Relaxed structures: BeO

The crystal structure of BeO was changed from zinc blende to wurtzite, I4/m, P42/mnm or rocksalt. The composition was held, and the atoms and the lattice relaxed within each structure's symmetry.

BeO (I4/m), relaxed in WC (GPAW):
{"group": "I4/m", "cell": {"a": 6.846, "c": 2.784}, "sites": [["Be", "8h", 0.1287, 0.2962, 0], ["O", "8h", 0.104, 0.7178, 0]]}

BeO (Fm-3m), unstable to distortion according to a learned potential, relaxed in WC (GPAW):
{"group": "Fm-3m", "cell": {"a": 3.64}, "sites": [["Be", "4a", 0, 0, 0], ["O", "4b", 0, 0, 0.5]]}
